Crystal record: PbTaCSn (P3m1)

PbTaCSn was modelled from GeSiCSn (P3m1; itself made from SiC by substitution) by replacing Ge by Pb, then replacing Si by Ta.

How was it computed?
The geometry is from PBE (GPAW, 550 eV cutoff) under symmetry constraints. Values from the machine-learned potential PET-OMat-S follow a separate relaxation.

Computing times, on virtual CPUs of a shared server
Method | k-points | One run
PBE (GPAW) | 12×12×4 | 79 s on 2 CPUs
r2SCAN (VASP) | 12×12×4 | not given
PET-OMat-S | n/a | under 1 s on 1 CPU
One run is the wall time to compute the 4-atom cell from scratch, at fixed geometry with those k-points, plus any analysis of its bands, orbitals and charges, which differs between methods.

A machine-learned potential finds that this structure, once disturbed, distorts and gains at least 74 meV per atom. The density of states is a broadened average over interpolated bands, and can be 20% or more from the value at the Fermi level itself. The formation energy's elemental references include diamond-cubic C. The Fermi velocity is from interpolated bands, which at times puts it 10 to 20% too low.

What does the calculation predict?
Property | PBE | PET-OMat-S
Formation energy (eV/atom) | 0.709 | 0.706
Volume per atom (Å³) | 22.09 | 21.59
Bulk modulus (GPa) | n/a | 61
Density of states at E_F (states/eV per atom) | 0.63 | n/a
Mean Fermi velocity (10⁵ m/s) | 4.4 | n/a

It has no band gap in PBE.

What is known of its stability?
At 0 K, PET-OMat-S finds it unstable, with imaginary vibration in a supercell of 64 atoms (down to 82i cm⁻¹). In PBE it is unstable against its elements.

Where are the atoms?
data_PbTaCSn
_symmetry_space_group_name_H-M 'P3m1'
_symmetry_Int_Tables_number 156
_cell_length_a 3.388
_cell_length_b 3.388
_cell_length_c 8.888
_cell_angle_alpha 90
_cell_angle_beta 90
_cell_angle_gamma 120
loop_
_atom_site_label
_atom_site_fract_x
_atom_site_fract_y
_atom_site_fract_z
C1 0.3333 0.6667 0.8441
Ta1 0.3333 0.6667 0.6233
Pb1 0.6667 0.3333 0.3308
Sn1 0.6667 0.3333 0.9518